Relaxed structures: InAlPSb

In InAlPSb, every P atom was replaced by N or As. Each began in the structure of InAlPSb, and the atoms and the lattice relaxed within its symmetry.

InAlPSb (Pmc21), relaxed in PBEsol (VASP):
{"group": "Pmc2_1", "cell": {"a": 4.183, "b": 7.339, "c": 6.996}, "sites": [["Al", "2b", 0.5, 0.1879, 0.519], ["In", "2a", 0, 0.3468, 0.978], ["P", "2a", 0, 0.3293, 0.6124], ["Sb", "2b", 0.5, 0.1551, 0.1405]]}

InAlNSb (Pmc21), unstable to distortion according to a learned potential, relaxed in PBEsol (VASP):
{"group": "Pmc2_1", "cell": {"a": 3.241, "b": 7.16, "c": 6.935}, "sites": [["Al", "2b", 0.5, 0.2437, 0.5416], ["In", "2a", 0, 0.3727, 0.9313], ["N", "2a", 0, 0.3605, 0.603], ["Sb", "2b", 0.5, 0.1145, 0.1741]]}

InAlAsSb (Pmc21), relaxed in r2SCAN (VASP):
{"group": "Pmc2_1", "cell": {"a": 4.285, "b": 7.492, "c": 7.143}, "sites": [["Al", "2b", 0.5, 0.179, 0.5128], ["As", "2a", 0, 0.3255, 0.6127], ["In", "2a", 0, 0.3421, 0.9848], ["Sb", "2b", 0.5, 0.1555, 0.1397]]}

InAlAsSb (Pmc21), relaxed in PBEsol (VASP):
{"group": "Pmc2_1", "cell": {"a": 4.279, "b": 7.466, "c": 7.115}, "sites": [["Al", "2b", 0.5, 0.1794, 0.5131], ["As", "2a", 0, 0.3262, 0.6129], ["In", "2a", 0, 0.3417, 0.9847], ["Sb", "2b", 0.5, 0.1559, 0.1393]]}

InAlAsSb (Pmc21), held on the lattice of InAlPSb, relaxed in r2SCAN (VASP):
{"group": "Pmc2_1", "cell": {"a": 4.194, "b": 7.367, "c": 7.027}, "sites": [["Al", "2b", 0.5, 0.1803, 0.5134], ["As", "2a", 0, 0.3269, 0.6121], ["In", "2a", 0, 0.3411, 0.9834], ["Sb", "2b", 0.5, 0.1536, 0.1411]]}

InAlAsSb (Pmc21), held on the lattice of InAlPSb, relaxed in PBEsol (VASP):
{"group": "Pmc2_1", "cell": {"a": 4.187, "b": 7.334, "c": 6.992}, "sites": [["Al", "2b", 0.5, 0.1811, 0.5138], ["As", "2a", 0, 0.3281, 0.6121], ["In", "2a", 0, 0.3401, 0.9834], ["Sb", "2b", 0.5, 0.1536, 0.1408]]}
